Crystal record: Lu2Co2In (P4/mbm)

The starting structure is that of Lu2Ni2In (P4/mbm), with Ni replaced by Co.

VASP relaxed the atoms and the lattice in PBE, with PBE PAW potentials (Co, In_d, Lu_3), a 520 eV cutoff, Gaussian smearing of 0.1 eV and 4×4×7 k-points along the computed cell's own vectors. The spins are collinear and spin–orbit coupling is left out, so no moment has an orbital part. An atom's moment is the part within a sphere round it, so the atoms' moments needn't add up to the cell's. In a test, such moments on V to Ni lay typically 0.2 to 0.4 μB from measured ordered moments. In a test, a search of spin orders like the one below ended with antiparallel spins for three in four known antiferromagnets, and with parallel ones for seven in eight ferromagnets.

Computing times, on virtual CPUs of a shared Intel Xeon server
Method | k-points | Work | Runs | Total CPU time
PBE (VASP) | 4×4×7 | 1 cell of 10 atoms, relaxed | 7 | 11 h
A total includes any relaxation, mostly from another method's geometry, and further runs for band edges, spin states, other properties or references, whose cells and meshes can differ.

The PBE formation energy is against the pure elements, each relaxed by the same method, and has no fitted corrections. In a test on known compounds, such values lay typically 0.05 eV per atom from measured enthalpies, and over 0.18 in one case of ten. It doesn't show whether the crystal is stable against other compounds.

The crystal is tetragonal, P4/mbm (No. 127), with a = 6.988 Å, c = 3.870 Å. These and the sites are of the conventional cell, and the computed one has 10 atoms.

Element | Site | Position | Spin moment in PBE (μB)
Co | 4g | 0.1141, 0.3859, 0 | 0.54
In | 2a | 0, 0, 0 | −0.02
Lu | 4h | 0.3231, 0.1769, 1/2 | −0.08

Property | Method and value
Net spin moment of the 10-atom cell | PBE gives 1.72 μB
Formation energy | PBE gives −0.315 eV/atom
Volume | PBE gives 18.89 Å³ per atom

In PBE the state given has parallel spins, and no gap or one of under 0.1 eV. Its spins started with sizes of 2.5 μB on Co. The crystal was first relaxed from a start with parallel spins, and two other patterns of signs were then tried at that geometry. The first state is the one given. The nearest other had antiparallel spins that cancel, and lay 2 meV per atom of Co above it. So small a difference leaves the true order open. The relaxation kept the symmetry of the atoms and their starting spins. Any distortions of under 0.02 Å were then averaged out.